Magnetic moments of EuPtCd (Pnma)

The starting structure is Materials Project mp-1095346.

VASP relaxed the atoms and the lattice in PBE+U, with PBE PAW potentials (Cd, Eu, Pt), a 520 eV cutoff, Gaussian smearing of 0.1 eV, U = 6 eV on Eu f and 4×6×3 k-points along the computed cell's own vectors. The spins are collinear and spin–orbit coupling is left out, so no moment has an orbital part. An atom's moment is the part within a sphere round it, so the atoms' moments needn't add up to the cell's. In a test, a search of spin orders like the one below ended with antiparallel spins for three in four known antiferromagnets, and with parallel ones for seven in eight ferromagnets.

Computing times, on virtual CPUs of a shared server
Method | k-points | Work | Runs | Total CPU time
PBE+U (VASP) | 4×6×3 | 1 cell of 12 atoms, relaxed | 6 | 47 h
A total includes any relaxation, mostly from another method's geometry, and further runs for band edges, spin states, other properties or references, whose cells and meshes can differ.

The PBE+U formation energy is against the pure elements, each relaxed by the same method, and has no fitted corrections. In a test on known compounds, such values lay typically 0.05 eV per atom from measured enthalpies, and over 0.18 in one case of ten. It doesn't show whether the crystal is stable against other compounds.

Property | Method and value
Net spin moment of the 12-atom cell | PBE+U gives 28.35 μB
Formation energy | PBE+U gives −0.704 eV/atom
Volume | PBE+U gives 24.34 Å³ per atom

In PBE+U the state given has parallel spins, and no gap or one of under 0.1 eV. Its spins started with sizes of 7 μB on Eu. The crystal was first relaxed from a start with parallel spins, and two other patterns of signs were then tried at that geometry. The first state is the one given. The nearest other had antiparallel spins that cancel, and lay 2 meV per atom of Eu above it. So small a difference leaves the true order open. The relaxation kept the symmetry of the atoms and their starting spins. Any distortions of under 0.02 Å were then averaged out.

The crystal is orthorhombic (Pnma). Its 12-atom cell in JSON:
{"lattice_angstrom": [[7.5458, 0.0, 0.0], [0.0, 4.4186, 0.0], [0.0, 0.0, 8.7617]], "species": ["Cd", "Cd", "Cd", "Cd", "Eu", "Eu", "Eu", "Eu", "Pt", "Pt", "Pt", "Pt"], "fractional": [[0.6409, 0.25, 0.9361], [0.1409, 0.25, 0.5639], [0.3591, 0.75, 0.0639], [0.8591, 0.75, 0.4361], [0.534, 0.25, 0.3208], [0.034, 0.25, 0.1792], [0.466, 0.75, 0.6792], [0.966, 0.75, 0.8208], [0.7626, 0.25, 0.6269], [0.2626, 0.25, 0.8731], [0.2374, 0.75, 0.3731], [0.7374, 0.75, 0.1269]]}

Spin moments in μB, in the same order of atoms:
PBE+U: 0.00 0.00 0.00 0.00 6.73 6.73 6.73 6.73 −0.04 −0.04 −0.04 −0.04

The measured lattice constant b is 4.364 Å (Johnscher et al., 2015), while PBE+U gives 4.419 Å. The measured lattice constant a is 7.413 Å (Johnscher et al., 2015), while PBE+U gives 7.546 Å. The measured lattice constant c is 8.58 Å (Johnscher et al., 2015), while PBE+U gives 8.762 Å.